Relaxed structures: Y4Zn3Sn

Films of Y4Zn3Sn with (10-10) faces were cut to different thicknesses. Each has the bulk's composition, and bare surfaces. Indices refer to the conventional cell of the ordered crystal (R-3m). On the cubic axes of the simpler crystal in which Zn and Sn aren't told apart, (10-10) is of the type {211}. The in-plane lattice was held at the bulk's, and all atoms relaxed.

Y4Zn3Sn (R-3m), relaxed in r2SCAN+rVV10:
{"group": "R-3m", "cell": {"a": 5.075, "c": 25.116}, "sites": [["Sn", "3b", 0, 0, 0.5], ["Y", "6c", 0, 0, 0.121], ["Y", "6c", 0, 0, 0.3716], ["Zn", "3a", 0, 0, 0], ["Zn", "6c", 0, 0, 0.2545]]}

The (10-10) surface of Y4Zn3Sn (R-3m), 4.4 Å film, relaxed in r2SCAN:
24
Lattice="5.0956 0 0 0 25.2448 0 0 0 15.9089" pbc="T T F"
Y 2.548 5.129 6.506
Y 2.548 11.441 6.546
Y 2.548 17.66 6.489
Sn 2.548 20.826 6.486
Y 2.548 23.922 6.455
Zn 2.548 1.969 6.775
Zn 2.548 14.651 6.8
Zn 2.548 8.361 6.915
Zn 0 10.454 7.771
Y 0 13.688 7.837
Y 0 0.979 7.868
Sn 0 4.207 7.954
Y 0 7.436 8.041
Zn 0 16.83 7.954
Y 0 19.972 8.072
Zn 0 23.206 8.138
Zn 2.548 0.054 8.993
Zn 2.548 6.446 9.133
Zn 2.548 19.009 9.109
Y 2.548 3.286 9.403
Sn 2.548 12.834 9.423
Y 2.548 15.999 9.42
Y 2.548 22.218 9.363
Y 2.548 9.738 9.454

The (10-10) surface of Y4Zn3Sn (R-3m), 4.4 Å film, relaxed in PBEsol:
24
Lattice="5.0381 0 0 0 24.8987 0 0 0 15.9089" pbc="T T F"
Y 2.519 5.071 6.509
Y 2.519 17.437 6.512
Sn 2.519 20.578 6.499
Y 2.519 23.643 6.49
Y 2.519 11.282 6.562
Zn 2.519 1.968 6.794
Zn 2.519 14.468 6.806
Zn 2.519 8.253 6.884
Zn 0 10.325 7.791
Y 0 13.497 7.838
Y 0 0.973 7.914
Sn 0 4.15 7.954
Y 0 7.327 7.995
Zn 0 16.599 7.954
Y 0 19.701 8.071
Zn 0 22.874 8.118
Zn 2.519 0.046 9.025
Zn 2.519 6.331 9.115
Zn 2.519 18.731 9.103
Y 2.519 21.916 9.347
Y 2.519 3.228 9.4
Y 2.519 9.556 9.419
Sn 2.519 12.621 9.41
Y 2.519 15.762 9.397

The (10-10) surface of Y4Zn3Sn (R-3m), 5.8 Å film, relaxed in r2SCAN:
32
Lattice="5.0956 0 0 0 25.2448 0 0 0 17.3634" pbc="T T F"
Sn 2.548 20.952 6.446
Y 2.548 23.973 6.483
Y 2.548 5.203 6.736
Y 2.548 11.368 6.657
Y 2.548 17.769 6.728
Zn 2.548 8.393 6.816
Zn 2.548 14.78 6.926
Zn 2.548 2.079 6.956
Y 0 13.65 7.624
Y 0 0.833 7.727
Y 0 7.398 7.807
Zn 0 10.363 7.765
Zn 0 23.108 7.79
Sn 0 4.01 7.86
Y 0 19.895 7.871
Zn 0 16.696 7.967
Zn 2.548 0.134 9.396
Sn 2.548 12.819 9.503
Y 2.548 22.179 9.493
Zn 2.548 6.467 9.599
Y 2.548 9.432 9.556
Y 2.548 15.996 9.637
Zn 2.548 18.966 9.573
Y 2.548 3.179 9.74
Zn 0 2.05 10.437
Zn 0 14.751 10.408
Zn 0 8.437 10.547
Y 0 11.627 10.628
Y 0 24.306 10.635
Y 0 5.462 10.706
Y 0 18.101 10.88
Sn 0 21.122 10.917

The (10-10) surface of Y4Zn3Sn (R-3m), 5.8 Å film, relaxed in PBEsol:
32
Lattice="5.0381 0 0 0 24.8987 0 0 0 17.3634" pbc="T T F"
Sn 2.519 20.694 6.507
Y 2.519 23.698 6.565
Y 2.519 5.141 6.743
Y 2.519 11.24 6.651
Y 2.519 17.523 6.729
Zn 2.519 8.295 6.832
Zn 2.519 14.569 6.934
Zn 2.519 2.077 7.004
Y 0 13.416 7.622
Y 0 0.806 7.774
Zn 0 10.205 7.757
Zn 0 22.715 7.829
Sn 0 3.94 7.869
Y 0 7.254 7.855
Y 0 19.577 7.874
Zn 0 16.415 7.955
Zn 2.519 0.184 9.408
Y 2.519 9.345 9.508
Sn 2.519 12.659 9.494
Zn 2.519 18.783 9.534
Y 2.519 21.921 9.49
Zn 2.519 6.394 9.607
Y 2.519 15.794 9.589
Y 2.519 3.184 9.741
Zn 0 2.03 10.429
Zn 0 14.522 10.36
Zn 0 8.304 10.531
Y 0 11.458 10.621
Y 0 23.974 10.634
Y 0 5.359 10.713
Y 0 17.8 10.798
Sn 0 20.804 10.857

The (10-10) surface of Y4Zn3Sn (R-3m), 7.3 Å film, relaxed in r2SCAN:
40
Lattice="5.0956 0 0 0 25.2448 0 0 0 18.8178" pbc="T T F"
Zn 2.548 2.008 6.519
Y 2.548 5.327 6.484
Y 2.548 11.466 6.476
Zn 2.548 8.44 6.594
Sn 2.548 20.907 6.613
Y 2.548 24.038 6.604
Zn 2.548 14.679 6.739
Y 2.548 17.717 6.654
Zn 0 10.379 7.503
Sn 0 4.122 7.619
Y 0 7.421 7.848
Y 0 13.681 7.805
Y 0 0.961 7.896
Zn 0 16.741 7.92
Zn 0 23.228 7.957
Y 0 19.873 8.071
Y 2.548 3.109 9.287
Zn 2.548 6.385 9.332
Y 2.548 9.397 9.33
Zn 2.548 0 9.409
Sn 2.548 12.622 9.409
Y 2.548 15.848 9.488
Zn 2.548 18.86 9.485
Y 2.548 22.136 9.531
Y 0 5.371 10.747
Zn 0 2.016 10.86
Zn 0 8.504 10.898
Y 0 24.284 10.922
Y 0 11.564 11.012
Y 0 17.824 10.97
Sn 0 21.123 11.198
Zn 0 14.865 11.315
Zn 2.548 10.566 12.079
Y 2.548 1.207 12.213
Sn 2.548 4.338 12.204
Y 2.548 7.528 12.164
Zn 2.548 16.805 12.224
Y 2.548 13.778 12.342
Y 2.548 19.918 12.334
Zn 2.548 23.236 12.299

The (10-10) surface of Y4Zn3Sn (R-3m), 7.3 Å film, relaxed in PBEsol:
40
Lattice="5.0381 0 0 0 24.8987 0 0 0 18.8178" pbc="T T F"
Y 2.519 5.263 6.525
Y 2.519 11.332 6.541
Zn 2.519 2.017 6.585
Zn 2.519 8.347 6.636
Sn 2.519 20.658 6.622
Y 2.519 23.748 6.642
Y 2.519 17.501 6.673
Zn 2.519 14.501 6.76
Zn 0 10.25 7.609
Sn 0 4.06 7.662
Y 0 0.939 7.947
Y 0 7.3 7.887
Y 0 13.5 7.852
Zn 0 16.527 7.941
Zn 0 22.85 7.94
Y 0 19.603 8.073
Y 2.519 3.06 9.304
Zn 2.519 6.271 9.349
Y 2.519 9.252 9.345
Zn 2.519 0 9.409
Sn 2.519 12.449 9.409
Y 2.519 15.647 9.473
Zn 2.519 18.628 9.469
Y 2.519 21.839 9.514
Y 0 5.296 10.745
Zn 0 2.049 10.877
Zn 0 8.371 10.877
Y 0 17.599 10.93
Y 0 23.96 10.87
Y 0 11.398 10.966
Zn 0 14.649 11.209
Sn 0 20.839 11.156
Y 2.519 7.397 12.145
Zn 2.519 10.397 12.057
Y 2.519 1.151 12.176
Sn 2.519 4.241 12.196
Zn 2.519 16.552 12.181
Zn 2.519 22.881 12.233
Y 2.519 13.567 12.277
Y 2.519 19.636 12.293

The (10-10) surface of Y4Zn3Sn (R-3m), 7.3 Å film, relaxed in r2SCAN+rVV10:
40
Lattice="5.0755 0 0 0 25.1149 0 0 0 18.8178" pbc="T T F"
Zn 2.538 2.011 6.54
Y 2.538 5.293 6.477
Y 2.538 11.405 6.473
Zn 2.538 8.395 6.601
Y 2.538 17.624 6.647
Sn 2.538 20.806 6.611
Y 2.538 23.924 6.597
Zn 2.538 14.602 6.744
Sn 0 4.101 7.634
Zn 0 10.34 7.551
Y 0 7.385 7.839
Y 0 13.616 7.813
Y 0 0.952 7.905
Zn 0 16.666 7.942
Zn 0 23.093 7.951
Y 0 19.771 8.074
Y 2.538 3.09 9.297
Zn 2.538 6.35 9.327
Y 2.538 9.347 9.33
Zn 2.538 0 9.409
Sn 2.538 12.557 9.409
Y 2.538 15.768 9.488
Zn 2.538 18.765 9.491
Y 2.538 22.024 9.521
Y 0 5.344 10.744
Zn 0 2.022 10.867
Zn 0 8.449 10.876
Y 0 24.163 10.913
Y 0 11.498 11.005
Y 0 17.73 10.979
Sn 0 21.014 11.184
Zn 0 14.775 11.266
Zn 2.538 10.513 12.073
Y 2.538 1.19 12.221
Sn 2.538 4.309 12.207
Y 2.538 7.491 12.171
Zn 2.538 16.719 12.217
Y 2.538 13.71 12.345
Y 2.538 19.822 12.34
Zn 2.538 23.103 12.277
